Computed properties of Zr2Co2Sn (P4/mbm)

The starting structure is a calculated one from the Alexandria database (agm002143990).

We optimised the atoms and lattice with plane-wave r2SCAN in our DFT code, keeping the symmetry. We then ran the hybrid HSE06 (our DFT code) on the result. For comparison we relaxed it with PBEsol (our DFT code) and the machine-learned potential PET-OMat-S.

Computing times, on virtual CPUs of a shared AMD EPYC server
Method | k-points | One run
r2SCAN (our DFT code) | 5×5×10 | 50 s on 1 CPU
r2SCAN (VASP) | 5×5×10 | not given
PBEsol (our DFT code) | 5×5×10 | 33 s on 1 CPU
r2SCAN+rVV10 (our DFT code) | 5×5×10 | 40 s on 1 CPU
HSE06 (our DFT code) | 5×5×10 | 96 s on 8 CPUs
HSEsol (our DFT code) | 5×5×10 | 79 s on 8 CPUs
PET-OMat-S | n/a | under 1 s on 1 CPU
One run is the wall time to compute the 10-atom cell from scratch, at fixed geometry with those k-points, plus any analysis of its bands, orbitals and charges, which differs between methods.

The properties listed below are for a state with no moment on Co. HSE06 tends to make a metal's bands too wide and its moments too large, so a GGA is often nearer to measurement. The density of states is a broadened average over interpolated bands, and can be 20% or more from the value at the Fermi level itself.

The crystal is tetragonal (P4/mbm). Its primitive cell in extended XYZ format, in Å:
10
Lattice="7.1579 0 0 0 7.1579 0 0 0 3.2711" pbc="T T T"
Co 2.663 6.242 1.636
Co 4.495 0.916 1.636
Co 0.916 2.663 1.636
Co 6.242 4.495 1.636
Zr 1.201 4.78 0
Zr 5.957 2.378 0
Zr 2.378 1.201 0
Zr 4.78 5.957 0
Sn 0 0 1.636
Sn 3.579 3.579 1.636

Property | Method and value
Formation energy (eV/atom) | r2SCAN gives −0.344, PBEsol gives −0.481, PET-OMat-S gives −0.433
Volume per atom (Å³) | r2SCAN gives 16.76, PBEsol gives 16.38, PET-OMat-S gives 17.08
Bulk modulus (GPa) | PBEsol gives 155, PET-OMat-S gives 132
Density of states at E_F (states/eV per atom) | r2SCAN gives 0.74, HSE06 gives 0.30, PBEsol gives 0.81
Shear modulus (GPa) | PBEsol gives 59, PET-OMat-S gives 55
Debye temperature from elasticity (K) | PBEsol gives 348, PET-OMat-S gives 337
Highest phonon at Γ (cm⁻¹) | PBEsol gives 237, PET-OMat-S gives 221

It has no band gap in r2SCAN, and the states at the Fermi level are mainly Co d and Zr d. It has none in HSE06 or HSEsol either.

At 0 K, PBEsol finds no imaginary vibration at the zone centre.